Relaxed structures: In2PSb

Hydrostatic pressure was applied to In2PSb. The atoms and the lattice relaxed at each pressure.

In2PSb (P3m1), at 1 GPa, relaxed in LDA (Quantum ESPRESSO):
{"group": "P3m1", "cell": {"a": 4.293, "c": 7.109}, "sites": [["In", "1b", "1/3", "2/3", 0.0235], ["In", "1c", "2/3", "1/3", 0.4796], ["P", "1b", "1/3", "2/3", 0.3773], ["Sb", "1c", "2/3", "1/3", 0.8696]]}

In2PSb (P3m1), at 2 GPa, relaxed in LDA (Quantum ESPRESSO):
{"group": "P3m1", "cell": {"a": 4.269, "c": 7.075}, "sites": [["In", "1b", "1/3", "2/3", 0.0239], ["In", "1c", "2/3", "1/3", 0.4794], ["P", "1b", "1/3", "2/3", 0.3776], ["Sb", "1c", "2/3", "1/3", 0.8691]]}

In2PSb (P3m1), at 3 GPa, relaxed in LDA (Quantum ESPRESSO):
{"group": "P3m1", "cell": {"a": 4.246, "c": 7.044}, "sites": [["In", "1b", "1/3", "2/3", 0.0243], ["In", "1c", "2/3", "1/3", 0.4793], ["P", "1b", "1/3", "2/3", 0.3779], ["Sb", "1c", "2/3", "1/3", 0.8686]]}

In2PSb (P3m1), at 4 GPa, relaxed in LDA (Quantum ESPRESSO):
{"group": "P3m1", "cell": {"a": 4.225, "c": 7.016}, "sites": [["In", "1b", "1/3", "2/3", 0.0246], ["In", "1c", "2/3", "1/3", 0.4791], ["P", "1b", "1/3", "2/3", 0.3782], ["Sb", "1c", "2/3", "1/3", 0.8681]]}
